Relaxed structures: MnPd14Ga

One point defect at a time was put into MnPd14Ga: Pd vacancy (site 4 of 5); N interstitial. The perfect cell has 32 atoms. Its lattice was held, and the atoms relaxed.

A neutral Pd vacancy (site 4 of 5) in MnPd14Ga (P4/mmm), 32-atom cell, spin-polarized, relaxed in r2SCAN:
{"group": "Fmmm", "cell": {"a": 11.047, "b": 11.047, "c": 15.551}, "sites": [["Ga", "8g", 0.2477, 0, 0.5], ["Mn", "8h", 0, 0.2479, 0.5], ["Pd", "4a", 0, 0, 0], ["Pd", "8c", 0, 0.25, 0.25], ["Pd", "8d", 0.25, 0, 0.25], ["Pd", "8e", 0.25, 0.25, 0], ["Pd", "8f", 0.25, 0.25, 0.25], ["Pd", "8i", 0, 0, 0.2508], ["Pd", "32p", 0.123, 0.1214, 0.3816], ["Pd", "32p", 0.1263, 0.1253, 0.1223]]}

A neutral Pd vacancy (site 4 of 5) in MnPd14Ga (P4/mmm), 32-atom cell, spin-polarized, relaxed in PBEsol:
{"group": "Fmmm", "cell": {"a": 10.943, "b": 10.943, "c": 15.426}, "sites": [["Ga", "8g", 0.247, 0, 0.5], ["Mn", "8h", 0, 0.2482, 0.5], ["Pd", "4a", 0, 0, 0], ["Pd", "8c", 0, 0.25, 0.25], ["Pd", "8d", 0.25, 0, 0.25], ["Pd", "8e", 0.25, 0.25, 0], ["Pd", "8f", 0.25, 0.25, 0.25], ["Pd", "8i", 0, 0, 0.2503], ["Pd", "32p", 0.1225, 0.1219, 0.3812], ["Pd", "32p", 0.126, 0.1258, 0.1223]]}

A neutral N interstitial in MnPd14Ga (P4/mmm), 32-atom cell, spin-polarized, relaxed in r2SCAN:
{"group": "I4mm", "cell": {"a": 7.812, "c": 15.551}, "sites": [["Ga", "4b", 0, 0.5, 0.4942], ["Mn", "2a", 0, 0, 0.4949], ["Mn", "2a", 0, 0, 0.9895], ["N", "2a", 0, 0, 0.1128], ["Pd", "2a", 0, 0, 0.2477], ["Pd", "2a", 0, 0, 0.7483], ["Pd", "4b", 0, 0.5, 0.2471], ["Pd", "8c", 0.2462, 0.2462, 0.7483], ["Pd", "8c", 0.247, 0.247, 0.4958], ["Pd", "8d", 0, 0.2473, 0.619], ["Pd", "8d", 0, 0.2508, 0.3733], ["Pd", "8d", 0, 0.2524, 0.8755], ["Pd", "8d", 0, 0.2616, 0.1192]]}

A neutral N interstitial in MnPd14Ga (P4/mmm), 32-atom cell, spin-polarized, relaxed in PBEsol:
{"group": "I4mm", "cell": {"a": 7.738, "c": 15.426}, "sites": [["Ga", "4b", 0, 0.5, 0.4947], ["Mn", "2a", 0, 0, 0.4958], ["Mn", "2a", 0, 0, 0.9888], ["N", "2a", 0, 0, 0.1054], ["Pd", "2a", 0, 0, 0.2474], ["Pd", "2a", 0, 0, 0.7484], ["Pd", "4b", 0, 0.5, 0.2472], ["Pd", "8c", 0.2468, 0.2468, 0.7484], ["Pd", "8c", 0.2471, 0.2471, 0.496], ["Pd", "8d", 0, 0.2469, 0.6194], ["Pd", "8d", 0, 0.2498, 0.3734], ["Pd", "8d", 0, 0.2515, 0.8755], ["Pd", "8d", 0, 0.2604, 0.1198]]}
